Relaxed structures: Mn2Fe3Pd3Ni2

Films of Mn2Fe3Pd3Ni2 with (110) faces were cut to different thicknesses. Each has the bulk's composition, and bare surfaces. The in-plane lattice was held at the bulk's, and all atoms relaxed.

Mn2Fe3Pd3Ni2 (P4mm), spin-polarized, not the ground state, relaxed in r2SCAN:
{"group": "P4mm", "cell": {"a": 2.753, "c": 17.509}, "sites": [["Fe", "1a", 0, 0, 0.6021], ["Fe", "1a", 0, 0, 0.7829], ["Fe", "1a", 0, 0, 0.9924], ["Mn", "1a", 0, 0, 0.2037], ["Mn", "1a", 0, 0, 0.4193], ["Ni", "1b", 0.5, 0.5, 0.515], ["Ni", "1b", 0.5, 0.5, 0.6893], ["Pd", "1b", 0.5, 0.5, 0.096], ["Pd", "1b", 0.5, 0.5, 0.3116], ["Pd", "1b", 0.5, 0.5, 0.8877]]}

The (110) surface of Mn2Fe3Pd3Ni2 (P4mm), 3.8 Å film, spin-polarized, not the ground state, relaxed in PBEsol:
20
Lattice="17.6052 0 0 0 3.7938 0 0 0 14.8968" pbc="T T F"
Fe 7.105 1.897 6.372
Mn 10.151 1.897 6.399
Mn 13.912 1.897 6.402
Pd 2.002 0 6.523
Pd 12.039 0 6.499
Pd 15.765 0 6.499
Ni 8.513 0 6.635
Ni 5.702 0 6.65
Fe 0.089 1.897 6.675
Fe 3.946 1.897 6.679
Fe 0.089 0 8.222
Fe 3.946 0 8.218
Ni 5.702 1.897 8.247
Ni 8.513 1.897 8.262
Pd 2.002 1.897 8.374
Pd 12.039 1.897 8.398
Pd 15.765 1.897 8.398
Fe 7.105 0 8.525
Mn 10.151 0 8.498
Mn 13.912 0 8.495

The (110) surface of Mn2Fe3Pd3Ni2 (P4mm), 3.8 Å film, spin-polarized, not the ground state, relaxed in r2SCAN:
20
Lattice="17.4914 0 0 0 3.8961 0 0 0 14.8968" pbc="T T F"
Fe 6.938 1.948 6.331
Fe 3.98 1.948 6.429
Mn 10.004 1.948 6.389
Mn 13.859 1.948 6.377
Pd 2.193 0 6.519
Pd 11.958 0 6.514
Pd 15.767 0 6.51
Ni 5.495 0 6.646
Ni 8.285 0 6.636
Fe 0.233 1.948 6.672
Fe 0.233 0 8.225
Ni 5.495 1.948 8.251
Ni 8.285 1.948 8.261
Pd 2.193 1.948 8.378
Pd 11.958 1.948 8.383
Pd 15.767 1.948 8.387
Fe 3.98 0 8.468
Mn 10.004 0 8.507
Mn 13.859 0 8.52
Fe 6.938 0 8.566

The (110) surface of Mn2Fe3Pd3Ni2 (P4mm), 5.7 Å film, spin-polarized, not the ground state, relaxed in PBEsol:
30
Lattice="17.6052 0 0 0 3.7938 0 0 0 16.7936" pbc="T T F"
Mn 10.218 1.897 6.32
Mn 13.968 1.897 6.285
Pd 12.117 0 6.409
Pd 1.913 0 6.5
Pd 15.862 0 6.463
Ni 8.656 0 6.649
Ni 5.45 0 6.734
Fe 0.048 1.897 6.707
Fe 3.879 1.897 6.663
Fe 7.116 1.897 6.651
Fe 0.056 0 8.397
Fe 3.747 0 8.397
Fe 7.109 0 8.397
Mn 10.347 0 8.397
Mn 13.937 0 8.397
Pd 1.951 1.897 8.397
Ni 5.46 1.897 8.397
Ni 8.78 1.897 8.397
Pd 12.127 1.897 8.397
Pd 15.699 1.897 8.397
Ni 5.45 0 10.06
Ni 8.656 0 10.145
Fe 0.048 1.897 10.086
Fe 3.879 1.897 10.131
Fe 7.116 1.897 10.143
Pd 1.913 0 10.293
Pd 15.862 0 10.331
Pd 12.117 0 10.384
Mn 10.218 1.897 10.474
Mn 13.968 1.897 10.508

The (110) surface of Mn2Fe3Pd3Ni2 (P4mm), 5.7 Å film, spin-polarized, not the ground state, relaxed in r2SCAN:
30
Lattice="17.4914 0 0 0 3.8961 0 0 0 16.7936" pbc="T T F"
Fe 7.047 1.948 6.293
Mn 10.025 1.948 6.274
Mn 13.829 1.948 6.263
Pd 11.954 0 6.413
Pd 1.977 0 6.503
Pd 15.771 0 6.467
Ni 5.548 0 6.648
Ni 8.414 0 6.56
Fe 0.11 1.948 6.735
Fe 4.021 1.948 6.666
Fe 0.126 0 8.397
Fe 3.861 0 8.397
Fe 7.064 0 8.397
Mn 10.134 0 8.397
Mn 13.808 0 8.397
Pd 2.059 1.948 8.397
Ni 5.689 1.948 8.397
Ni 8.451 1.948 8.397
Pd 11.967 1.948 8.397
Pd 15.583 1.948 8.397
Ni 5.548 0 10.145
Fe 0.11 1.948 10.059
Fe 4.021 1.948 10.127
Ni 8.414 0 10.234
Pd 1.977 0 10.291
Pd 15.771 0 10.326
Pd 11.954 0 10.38
Fe 7.047 1.948 10.5
Mn 10.025 1.948 10.52
Mn 13.829 1.948 10.531

The (110) surface of Mn2Fe3Pd3Ni2 (P4mm), 7.6 Å film, spin-polarized, not the ground state, relaxed in PBEsol:
40
Lattice="17.6052 0 0 0 3.7938 0 0 0 18.6904" pbc="T T F"
Mn 10.155 1.897 6.245
Mn 14.001 1.897 6.199
Pd 12.11 0 6.315
Pd 15.875 0 6.425
Pd 1.891 0 6.515
Ni 8.573 0 6.676
Fe 0.055 1.897 6.706
Fe 3.905 1.897 6.72
Ni 5.53 0 6.836
Fe 7.079 1.897 6.772
Mn 10.38 0 8.295
Mn 13.931 0 8.28
Pd 12.142 1.897 8.3
Fe 0.023 0 8.415
Fe 3.737 0 8.397
Pd 1.909 1.897 8.39
Ni 8.851 1.897 8.414
Pd 15.728 1.897 8.366
Fe 7.161 0 8.546
Ni 5.411 1.897 8.512
Fe 7.161 1.897 10.145
Ni 5.411 0 10.179
Pd 1.909 0 10.301
Ni 8.851 0 10.276
Pd 15.728 0 10.324
Fe 0.023 1.897 10.275
Fe 3.737 1.897 10.294
Pd 12.142 0 10.391
Mn 10.38 1.897 10.395
Mn 13.931 1.897 10.411
Fe 7.079 0 11.919
Ni 5.53 1.897 11.855
Fe 0.055 0 11.984
Fe 3.905 0 11.971
Ni 8.573 1.897 12.014
Pd 1.891 1.897 12.175
Pd 15.875 1.897 12.266
Mn 10.155 0 12.445
Pd 12.11 1.897 12.376
Mn 14.001 0 12.491

The (110) surface of Mn2Fe3Pd3Ni2 (P4mm), 7.6 Å film, spin-polarized, not the ground state, relaxed in r2SCAN:
40
Lattice="17.4914 0 0 0 3.8961 0 0 0 18.6904" pbc="T T F"
Mn 10.008 1.948 6.186
Mn 13.872 1.948 6.175
Pd 11.962 0 6.315
Fe 7.005 1.948 6.277
Pd 15.797 0 6.419
Pd 1.981 0 6.539
Ni 8.399 0 6.522
Ni 5.527 0 6.675
Fe 0.125 1.948 6.717
Fe 3.982 1.948 6.706
Mn 10.162 0 8.299
Mn 13.803 0 8.276
Ni 8.503 1.948 8.346
Pd 11.983 1.948 8.295
Fe 0.063 0 8.426
Fe 7.09 0 8.371
Pd 1.998 1.948 8.399
Ni 5.657 1.948 8.406
Pd 15.618 1.948 8.353
Fe 3.888 0 8.453
Fe 3.888 1.948 10.237
Pd 1.998 0 10.291
Ni 5.657 0 10.284
Ni 8.503 0 10.344
Pd 15.618 0 10.338
Fe 0.063 1.948 10.265
Fe 7.09 1.948 10.319
Pd 11.983 0 10.396
Mn 10.162 1.948 10.391
Mn 13.803 1.948 10.414
Fe 0.125 0 11.974
Fe 3.982 0 11.985
Ni 5.527 1.948 12.015
Pd 1.981 1.948 12.151
Ni 8.399 1.948 12.168
Pd 15.797 1.948 12.272
Fe 7.005 0 12.414
Pd 11.962 1.948 12.375
Mn 10.008 0 12.505
Mn 13.872 0 12.516
